Crystal record: TaVN2 (Pmn21)

TaVN2 was modelled from TaWN2 (Pmn21; itself made from WN by substitution) by replacing W by V.

Method
Our DFT code relaxed the cell in r2SCAN, with our DFT code's soft PAW datasets, plane waves to 500 eV, Gaussian smearing of 0.1 eV. That geometry also served for the hybrid HSE06 (our DFT code) and the hybrid HSE12s+SOC (our DFT code). A copy was also relaxed with PBEsol (our DFT code).

Computing times, on virtual CPUs of a shared AMD EPYC server
Method | k-points | One run
r2SCAN (our DFT code) | 11×7×6 | 67 s on 1 CPU
r2SCAN (VASP) | 11×7×6 | not given
PBEsol (our DFT code) | 11×7×6 | 57 s on 1 CPU
LAK (VASP) | 11×7×6 | not given
rMS-RPBEl (VASP) | 11×7×6 | not given
HSE06 (our DFT code) | 9×6×5 | 2.4 min on 2 CPUs
HSE12s+SOC (our DFT code) | 9×6×5 | 3.4 min on 12 CPUs
PBEsol+DMFT (w2dynamics) | 12×6×6 | not given
One run is the wall time to compute the 8-atom cell from scratch, at fixed geometry with those k-points, plus any analysis of its bands, orbitals and charges, which differs between methods. DMFT's k-points and times are for primitive cells, which can have fewer atoms, and one run covers its bands and all the iterations of its loop.

HSE06 tends to make a metal's bands too wide and its moments too large, so a GGA is often nearer to measurement. HSE12s+SOC tends to make a metal's bands too wide and its moments too large, so a GGA is often nearer to measurement. HSE12s is a refit of the screened hybrid HSE06, with more exact exchange of half the range. The density of states is a broadened average over interpolated bands, and can be 20% or more from the value at the Fermi level itself.

Structure
The crystal is orthorhombic (Pmn21). Its primitive cell in extended XYZ format, in Å:
8
Lattice="3.0836 0 0 0 5.5657 0 0 0 5.5332" pbc="T T T"
N 0 0.578 5.351
N 1.542 4.988 2.584
N 1.542 3.364 0.319
N 0 2.202 3.086
Ta 0 0.597 1.769
Ta 1.542 4.968 4.535
V 1.542 2.92 2.244
V 0 2.646 5.011

Properties
Property | Method and value
Formation energy (eV/atom) | r2SCAN gives −0.899, PBEsol gives −0.861
Volume per atom (Å³) | r2SCAN gives 11.87, PBEsol gives 11.61
Density of states at E_F (states/eV per atom) | r2SCAN gives 0.44, HSE06 gives 0.19, PBEsol gives 0.64, HSE12s+SOC gives 0.22
Highest phonon at Γ (cm⁻¹) | PBEsol gives 651

It has no band gap in r2SCAN, and the states at the Fermi level are mainly V d and Ta d. It has none in HSE06 or HSE12s+SOC either. rMS-RPBEl in the program VASP disagrees on the formation energy, giving −0.567 eV/atom. Dynamical mean-field theory (PBEsol+DMFT in w2dynamics; U = 5.8 eV and J = 0.64 eV on V d; a static U of 6 eV on N p) describes the paramagnet at 600 K. Such results depend on U and J, and some true Mott insulators stay metals. The paramagnet is a Fermi liquid. It has a mass enhancement of 1.2 and no large unscreened d moment.

Stability
At 0 K, PBEsol finds it unstable against strain.